Computed properties of CoCuInBi (Pmc21)

The starting structure is that of NiSi (Pnma), with Si replaced by equal parts of In and Bi and Ni replaced by equal parts of Co and Cu in one ordered arrangement.

How was it computed?
Our DFT code relaxed the cell in PBEsol, with our DFT code's soft PAW datasets, plane waves to 420 eV, Gaussian smearing of 0.1 eV. That geometry also served for the hybrid HSE06 (our DFT code).

Computing times, on virtual CPUs of a shared AMD EPYC server
Method | k-points | One run
PBEsol (our DFT code) | 9×7×6 | 1.7 min on 1 CPU
r2SCAN (VASP) | 9×7×6 | not given
HSE06 (our DFT code) | 9×7×6 | 3.2 min on 8 CPUs
HISS (our DFT code) | 9×7×6 | 3.2 min on 8 CPUs
One run is the wall time to compute the 8-atom cell from scratch, at fixed geometry with those k-points, plus any analysis of its bands, orbitals and charges, which differs between methods.

The properties listed below are for a state with no moment on Co. HSE06 tends to make a metal's bands too wide and its moments too large, so a GGA is often nearer to measurement. The density of states is a broadened average over interpolated bands, and can be 20% or more from the value at the Fermi level itself.

Where are the atoms?
The crystal is orthorhombic (Pmc21). Its primitive cell in JSON:
{"lattice_angstrom": [[3.9837, 0.0, 0.0], [0.0, 5.4823, 0.0], [0.0, 0.0, 6.4406]], "species": ["Co", "Co", "Cu", "Cu", "In", "In", "Bi", "Bi"], "fractional": [[0.0, 0.1063, 0.529], [0.0, 0.8937, 0.029], [0.5, 0.3809, 0.4835], [0.5, 0.6191, 0.9835], [0.5, 0.1024, 0.8204], [0.5, 0.8976, 0.3204], [0.0, 0.3551, 0.1672], [0.0, 0.6449, 0.6672]]}

What does the calculation predict?
Property | PBEsol | HSE06
Formation energy (eV/atom) | 0.178 | n/a
Volume per atom (Å³) | 17.58 | n/a
Bulk modulus (GPa) | 91 | n/a
Density of states at E_F (states/eV per atom) | 0.74 | 0.44

It has no band gap in PBEsol, and the states at the Fermi level are mainly Co d. It has none in HSE06 or HISS either. r2SCAN in our DFT code has no result, as it relaxes the parent to another structure.

What is known of its stability?
At 0 K, PBEsol finds no imaginary vibration at the zone centre, though the machine-learned potential PET-OMat-S finds it unstable, with imaginary vibration in a supercell of 64 atoms (down to 39i cm⁻¹). In PBEsol it is unstable against its elements.